Relaxed structures: IrCuAl6

Hydrostatic pressure was applied to IrCuAl6. The atoms and the lattice relaxed at each pressure.

IrCuAl6 (P-6m2), at 1.5 GPa, relaxed in PBE (Quantum ESPRESSO):
{"group": "P-6m2", "cell": {"a": 4.322, "c": 7.632}, "sites": [["Al", "1e", "2/3", "1/3", 0], ["Al", "1f", "2/3", "1/3", 0.5], ["Al", "2g", 0, 0, 0.3258], ["Al", "2h", "1/3", "2/3", 0.1707], ["Cu", "1a", 0, 0, 0], ["Ir", "1d", "1/3", "2/3", 0.5]]}

IrCuAl6 (P-6m2), at 3 GPa, relaxed in PBE (Quantum ESPRESSO):
{"group": "P-6m2", "cell": {"a": 4.303, "c": 7.597}, "sites": [["Al", "1e", "2/3", "1/3", 0], ["Al", "1f", "2/3", "1/3", 0.5], ["Al", "2g", 0, 0, 0.3257], ["Al", "2h", "1/3", "2/3", 0.1706], ["Cu", "1a", 0, 0, 0], ["Ir", "1d", "1/3", "2/3", 0.5]]}

IrCuAl6 (P-6m2), at 6 GPa, relaxed in PBE (Quantum ESPRESSO):
{"group": "P-6m2", "cell": {"a": 4.272, "c": 7.541}, "sites": [["Al", "1e", "2/3", "1/3", 0], ["Al", "1f", "2/3", "1/3", 0.5], ["Al", "2g", 0, 0, 0.3255], ["Al", "2h", "1/3", "2/3", 0.1703], ["Cu", "1a", 0, 0, 0], ["Ir", "1d", "1/3", "2/3", 0.5]]}
